Relaxed structures: VO2

In strained VO2, one V atom in 8 was replaced by Fe, Ta or W. All runs used one cell of 24 atoms, in which the atoms and the lattice normal to the strained plane relaxed.

VO2 (P42/mnm), under +1.6% of biaxial strain in the (001) plane, spin-polarized, relaxed in PBEsol (VASP):
{"group": "P4_2/mnm", "cell": {"a": 4.612, "c": 2.776}, "sites": [["O", "4g", 0.2008, 0.2008, 0.5], ["V", "2a", 0, 0, 0]]}

Fe substituting for V in VO2 (P42/mnm), under +1.6% of biaxial strain in the (001) plane, 1 in 8, spin-polarized, relaxed in PBEsol (VASP) (doubtful):
{"group": "Immm", "cell": {"a": 6.523, "b": 6.523, "c": 10.934}, "sites": [["Fe", "2a", 0, 0, 0], ["O", "4g", 0, 0.2938, 0], ["O", "4h", 0, 0.3002, 0.5], ["O", "8l", 0, 0.2989, 0.25], ["O", "8m", 0.1992, 0, 0.3759], ["O", "8m", 0.2035, 0, 0.126], ["V", "2c", 0, 0, 0.5], ["V", "4i", 0, 0, 0.2385], ["V", "4j", 0, 0.5, 0.1192], ["V", "4j", 0, 0.5, 0.374]]}

Ta substituting for V in VO2 (P42/mnm), under +1.6% of biaxial strain in the (001) plane, 1 in 8, spin-polarized, relaxed in PBEsol (VASP):
{"group": "Immm", "cell": {"a": 6.523, "b": 6.523, "c": 11.356}, "sites": [["O", "4g", 0, 0.307, 0], ["O", "4h", 0, 0.3027, 0.5], ["O", "8l", 0, 0.2967, 0.2492], ["O", "8m", 0.2017, 0, 0.3758], ["O", "8m", 0.2019, 0, 0.1295], ["Ta", "2a", 0, 0, 0], ["V", "2c", 0, 0, 0.5], ["V", "4i", 0, 0, 0.2599], ["V", "4j", 0, 0.5, 0.132], ["V", "4j", 0, 0.5, 0.3734]]}

W substituting for V in VO2 (P42/mnm), under +1.6% of biaxial strain in the (001) plane, 1 in 8, spin-polarized, relaxed in PBEsol (VASP):
24
Lattice="4.6123 -4.6123 0 4.6123 4.6123 0 -4.6123 0 5.6592" pbc="T T T"
O 3.214 -1.39 0
O 5.993 1.39 0
O 3.679 -3.688 1.406
V 2.297 -2.306 1.42
O 0.916 -0.925 1.406
O 5.538 -0.935 1.413
O 3.669 0.935 1.413
V 2.297 2.306 1.49
V 4.604 0 2.714
O 1.357 -3.247 2.832
O 3.238 -1.366 2.832
O 1.357 1.366 2.826
O 3.237 3.246 2.826
V -0.009 0 2.937
V 2.297 -2.306 4.16
O 0.926 -0.934 4.245
O -0.943 0.934 4.245
V 2.297 2.306 4.224
O 3.677 0.926 4.254
O 0.917 3.686 4.254
O 1.377 -3.227 5.656
O 3.218 -1.386 5.656
V -0.009 0 5.654
W 4.604 0 5.656
